Monoclinic CrRu2Rh6 from first principles

The starting structure is a calculated one from the Alexandria database (agm005727806).

Structure relaxed by r2SCAN in our DFT code. Relaxed separately: the hybrid HSE06 (our DFT code), PBEsol (our DFT code) and the machine-learned potential SevenNet-0.

Computing times, on virtual CPUs of a shared AMD EPYC server
Method | k-points | One run
r2SCAN (our DFT code) | 12×5×12 | 1.9 min on 2 CPUs
r2SCAN (VASP) | 12×5×12 | not given
PBEsol (our DFT code) | 12×5×12 | 2 min on 1 CPU
MS-PBEl (VASP) | 12×5×12 | not given
r2SCAN+rVV10 (our DFT code) | 12×5×12 | 66 s on 2 CPUs
HSE06 (our DFT code) | 11×5×11 | 88 s on 16 CPUs
HSEsol (our DFT code) | 11×5×11 | 94 s on 12 CPUs
SevenNet-0 | n/a | under 1 s on 1 CPU
PBEsol+DMFT (w2dynamics) | 14×6×14 | not given
One run is the wall time to compute the 9-atom cell from scratch, at fixed geometry with those k-points, plus any analysis of its bands, orbitals and charges, which differs between methods. DMFT's k-points and times are for primitive cells, which can have fewer atoms, and one run covers its bands and all the iterations of its loop.

The properties listed below are for a state with no moment on Cr. HSE06 tends to make a metal's bands too wide and its moments too large, so a GGA is often nearer to measurement. The density of states is a broadened average over interpolated bands, and can be 20% or more from the value at the Fermi level itself.

The crystal is monoclinic (C2/m). Its primitive cell in POSCAR format:
CrRu2Rh6
1.0
-2.6828 0 0
0 -1.5807 6.4746
1.3414 6.9634 -0.0035
Cr Ru Rh
1 2 6
Direct
0 0 0
0.4094 0.6753 0.8188
0.5906 0.3247 0.1812
0.072 0.6657 0.1441
0.928 0.3343 0.8559
0.2561 0.331 0.5122
0.7439 0.669 0.4878
0.3405 0.0025 0.681
0.6595 0.9975 0.319

Property | r2SCAN | HSE06 | PBEsol | SevenNet-0
Formation energy (eV/atom) | 0.013 | 0.112 | −0.021 | −0.001
Volume per atom (Å³) | 13.44 | 13.19 | 13.24 | 14.03
Bulk modulus (GPa) | n/a | n/a | 303 | 242
Density of states at E_F (states/eV per atom) | 1.06 | 0.75 | 1.10 | n/a
Shear modulus (GPa) | n/a | n/a | 156 | 56
Debye temperature from elasticity (K) | n/a | n/a | 503 | 308
Highest phonon at Γ (cm⁻¹) | n/a | n/a | 267 | 232

It has no band gap in r2SCAN, and the states at the Fermi level are mainly Rh d and Ru d. It has none in HSE06 or HSEsol either. Dynamical mean-field theory (PBEsol+DMFT in w2dynamics; U = 4.5 eV and J = 0.7 eV on Cr d; U = 4.5 eV and J = 0.67 eV on Rh d; U = 4.7 eV and J = 0.62 eV on Ru d) describes the paramagnet at 600 K. Such results depend on U and J. The paramagnet is a Fermi liquid. It has a mass enhancement of 1.2 and no large unscreened d moment.

At 0 K, PBEsol finds no imaginary vibration at the zone centre.